Relaxed structures: NaLiNb2Br12

In NaLiNb2Br12, one Br atom in 24 (site 4 of 12) was replaced by S or Te. All runs used one cell of 32 atoms, in which the atoms and the lattice relaxed.

S substituting for Br (site 4 of 12) in NaLiNb2Br12 (Pc), 1 in 24, spin-polarized, relaxed in PBE+D3(BJ):
32
Lattice="6.6414 -0.003 0.0522 -0.0033 7.1821 0.0376 -0.3737 0.0996 19.3307" pbc="T T T"
Br 2.583 7.004 0.145
Br 3.845 3.276 0.239
Br 5.945 5.996 1.608
Br 0.34 2.49 1.717
Nb 5.013 3.864 2.307
Br 2.908 4.974 3.227
Br 3.846 1.606 3.332
Br 5.977 4.104 4.736
Br 0.636 0.565 4.901
Na 4.666 6.576 5.282
Li 1.537 3.139 5.594
Br 3.606 1.816 6.37
Br 2.545 5.328 6.734
Nb 1.124 0.196 7.428
Br 0.349 2.577 7.863
S 6.017 6.291 8.154
Br 2.576 0.281 9.452
Br 3.83 3.764 9.708
Br 0.251 4.81 11.243
Br 5.862 1.285 11.359
Nb 4.867 3.461 11.89
Br 3.689 5.672 12.696
Br 2.747 2.276 12.815
Li 1.487 4.48 13.627
Br 5.833 3.272 14.341
Br 0.598 6.713 14.603
Na 4.543 0.577 14.736
Br 2.496 1.865 16.441
Br 3.413 5.551 16.415
Nb 1.358 6.857 17.193
Br 5.913 0.984 17.632
Br 0.205 4.712 17.609

Te substituting for Br (site 4 of 12) in NaLiNb2Br12 (Pc), 1 in 24, spin-polarized, relaxed in PBE+D3(BJ):
32
Lattice="6.4558 -0.0327 0.0718 -0.0377 7.1593 0.0735 -0.3033 0.2092 20.1419" pbc="T T T"
Br 3.8 3.474 0.219
Br 0.44 2.347 1.666
Br 5.9 5.841 1.916
Nb 4.918 3.649 2.388
Br 3.707 1.388 3.038
Br 2.805 4.774 3.449
Li 1.717 2.496 4.38
Br 5.843 3.71 4.837
Br 0.674 0.235 5.131
Na 4.333 6.658 5.188
Br 3.058 1.999 6.684
Br 2.935 5.503 7.444
Nb 1.339 0.407 7.788
Te 6.099 5.462 8.203
Br 6.07 2.021 8.356
Br 2.412 0.579 9.995
Br 3.656 3.961 10.457
Br 0.278 5.111 11.832
Br 5.769 1.546 12.063
Nb 4.804 3.737 12.614
Br 3.59 5.947 13.379
Br 2.662 2.556 13.586
Li 1.8 4.708 14.883
Br 5.746 3.528 15.057
Na 4.342 0.857 15.389
Br 0.507 6.957 15.398
Br 3.284 5.681 17.033
Br 2.438 2.073 17.253
Nb 1.247 7.024 17.968
Br 0.137 4.858 18.381
Br 5.698 1.112 18.512
Br 2.285 7.139 20.18
